Relaxed structures: ZrTiN2I2

In ZrTiN2I2, one I atom in 8 (3-fold site) was replaced by S or Se. All runs used one cell of 24 atoms, in which the atoms and the lattice relaxed.

Se substituting for I (3-fold site) in ZrTiN2I2 (Pmm2), 1 in 8, spin-polarized, relaxed in PBE+D3(BJ) (GPAW):
{"group": "Fmm2", "cell": {"a": 8.043, "b": 14.238, "c": 18.291}, "sites": [["I", "4a", 0, 0, 0.5396], ["I", "8c", 0, 0.2461, 0.0395], ["I", "16e", 0.2486, 0.1255, 0.2033], ["N", "4a", 0, 0, 0.364], ["N", "4a", 0, 0, 0.86], ["N", "8c", 0, 0.2485, 0.3657], ["N", "16e", 0.2499, 0.1237, 0.3957], ["Se", "4a", 0, 0, 0.0264], ["Ti", "8c", 0, 0.1165, 0.9196], ["Ti", "8c", 0, 0.1267, 0.4182], ["Zr", "8b", 0.25, 0.25, 0.3333], ["Zr", "8d", 0.246, 0, 0.3307]]}
